Relaxed structures: MgSnO2

In MgSnO2, every Sn atom was replaced by Cu, Ge or Pb. Each began in the structure of MgSnO2, and the atoms and the lattice relaxed within its symmetry.

MgCuO2 (P4/mmm), unstable to distortion according to a learned potential, relaxed in PBE+D3(BJ) (VASP):
{"group": "P4/mmm", "cell": {"a": 3.756, "c": 2.84}, "sites": [["Cu", "1d", 0.5, 0.5, 0.5], ["Mg", "1a", 0, 0, 0], ["O", "2e", 0, 0.5, 0.5]]}

MgGeO2 (P4mm), unstable to distortion according to a learned potential, relaxed in PBE+D3(BJ) (VASP):
{"group": "P4mm", "cell": {"a": 3.773, "c": 4.151}, "sites": [["Ge", "1b", 0.5, 0.5, 0.801], ["Mg", "1a", 0, 0, 0.1581], ["O", "2c", 0, 0.5, 0.0204]]}

MgCuO2 (P4mm), held on the lattice of MgSnO2, relaxed in PBE+D3(BJ) (VASP):
{"group": "P4mm", "cell": {"a": 3.865, "c": 4.577}, "sites": [["Cu", "1b", 0.5, 0.5, 0.9585], ["Mg", "1a", 0, 0, 0.0423], ["O", "2c", 0, 0.5, 0.9996]]}
